Relaxed structures: Sc3TaCo4

In Sc3TaCo4, one Co atom in 16 (8-fold site) was replaced by Fe, Ru or Pt. All runs used one cell of 32 atoms, in which the atoms and the lattice relaxed.

Sc3TaCo4 (P4/mmm), spin-polarized, relaxed in PBEsol:
{"group": "P4/mmm", "cell": {"a": 3.066, "c": 12.383}, "sites": [["Co", "2h", 0.5, 0.5, 0.1278], ["Co", "2h", 0.5, 0.5, 0.3895], ["Sc", "1a", 0, 0, 0], ["Sc", "2g", 0, 0, 0.2484], ["Ta", "1b", 0, 0, 0.5]]}

Fe substituting for Co (8-fold site) in Sc3TaCo4 (P4/mmm), 1 in 16, spin-polarized, relaxed in PBEsol:
{"group": "I4mm", "cell": {"a": 6.13, "c": 24.727}, "sites": [["Co", "2a", 0, 0, 0.056], ["Co", "2a", 0, 0, 0.1862], ["Co", "2a", 0, 0, 0.4439], ["Co", "2a", 0, 0, 0.5549], ["Co", "2a", 0, 0, 0.6861], ["Co", "2a", 0, 0, 0.8137], ["Co", "2a", 0, 0, 0.945], ["Co", "4b", 0, 0.5, 0.0554], ["Co", "4b", 0, 0.5, 0.186], ["Co", "4b", 0, 0.5, 0.3137], ["Co", "4b", 0, 0.5, 0.4449], ["Fe", "2a", 0, 0, 0.3143], ["Sc", "8c", 0.2493, 0.2493, 0.2503], ["Sc", "8c", 0.2495, 0.2495, 0.3739], ["Sc", "8c", 0.2498, 0.2498, 0.6259], ["Ta", "8c", 0.25, 0.25, 0.9999]]}

Ru substituting for Co (8-fold site) in Sc3TaCo4 (P4/mmm), 1 in 16, spin-polarized, relaxed in PBEsol:
{"group": "I4mm", "cell": {"a": 6.147, "c": 24.749}, "sites": [["Co", "2a", 0, 0, 0.0561], ["Co", "2a", 0, 0, 0.1861], ["Co", "2a", 0, 0, 0.4442], ["Co", "2a", 0, 0, 0.5549], ["Co", "2a", 0, 0, 0.6853], ["Co", "2a", 0, 0, 0.8136], ["Co", "2a", 0, 0, 0.9458], ["Co", "4b", 0, 0.5, 0.0554], ["Co", "4b", 0, 0.5, 0.1856], ["Co", "4b", 0, 0.5, 0.3138], ["Co", "4b", 0, 0.5, 0.4452], ["Ru", "2a", 0, 0, 0.314], ["Sc", "8c", 0.248, 0.248, 0.8747], ["Sc", "8c", 0.2484, 0.2484, 0.7495], ["Sc", "8c", 0.2499, 0.2499, 0.1256], ["Ta", "8c", 0.2498, 0.2498, 0.5002]]}

Ru substituting for Co (8-fold site) in Sc3TaCo4 (P4/mmm), 1 in 16, spin-polarized, relaxed in r2SCAN (doubtful):
{"group": "I4mm", "cell": {"a": 6.227, "c": 25.278}, "sites": [["Co", "2a", 0, 0, 0.0558], ["Co", "2a", 0, 0, 0.1864], ["Co", "2a", 0, 0, 0.4443], ["Co", "2a", 0, 0, 0.5557], ["Co", "2a", 0, 0, 0.6856], ["Co", "2a", 0, 0, 0.8138], ["Co", "2a", 0, 0, 0.9448], ["Co", "4b", 0, 0.5, 0.0558], ["Co", "4b", 0, 0.5, 0.186], ["Co", "4b", 0, 0.5, 0.3137], ["Co", "4b", 0, 0.5, 0.4445], ["Ru", "2a", 0, 0, 0.3138], ["Sc", "8c", 0.2489, 0.2489, 0.7497], ["Sc", "8c", 0.249, 0.249, 0.8747], ["Sc", "8c", 0.2497, 0.2497, 0.1255], ["Ta", "8c", 0.2499, 0.2499, 0.5001]]}

Pt substituting for Co (8-fold site) in Sc3TaCo4 (P4/mmm), 1 in 16, spin-polarized, relaxed in PBEsol:
{"group": "I4mm", "cell": {"a": 6.147, "c": 24.943}, "sites": [["Co", "2a", 0, 0, 0.0546], ["Co", "2a", 0, 0, 0.1856], ["Co", "2a", 0, 0, 0.4468], ["Co", "2a", 0, 0, 0.556], ["Co", "2a", 0, 0, 0.6845], ["Co", "2a", 0, 0, 0.814], ["Co", "2a", 0, 0, 0.9457], ["Co", "4b", 0, 0.5, 0.0552], ["Co", "4b", 0, 0.5, 0.1855], ["Co", "4b", 0, 0.5, 0.3141], ["Co", "4b", 0, 0.5, 0.4452], ["Pt", "2a", 0, 0, 0.3129], ["Sc", "8c", 0.2458, 0.2458, 0.8759], ["Sc", "8c", 0.2458, 0.2458, 0.7483], ["Sc", "8c", 0.2492, 0.2492, 0.1251], ["Ta", "8c", 0.2497, 0.2497, 0.5006]]}

Pt substituting for Co (8-fold site) in Sc3TaCo4 (P4/mmm), 1 in 16, spin-polarized, relaxed in r2SCAN (doubtful):
{"group": "I4mm", "cell": {"a": 6.246, "c": 25.316}, "sites": [["Co", "2a", 0, 0, 0.0559], ["Co", "2a", 0, 0, 0.1861], ["Co", "2a", 0, 0, 0.4445], ["Co", "2a", 0, 0, 0.5562], ["Co", "2a", 0, 0, 0.6855], ["Co", "2a", 0, 0, 0.8137], ["Co", "2a", 0, 0, 0.9446], ["Co", "4b", 0, 0.5, 0.0559], ["Co", "4b", 0, 0.5, 0.1862], ["Co", "4b", 0, 0.5, 0.3137], ["Co", "4b", 0, 0.5, 0.4442], ["Pt", "2a", 0, 0, 0.3135], ["Sc", "8c", 0.2461, 0.2461, 0.8759], ["Sc", "8c", 0.2462, 0.2462, 0.7486], ["Sc", "8c", 0.2496, 0.2496, 0.1252], ["Ta", "8c", 0.2498, 0.2498, 0.5004]]}
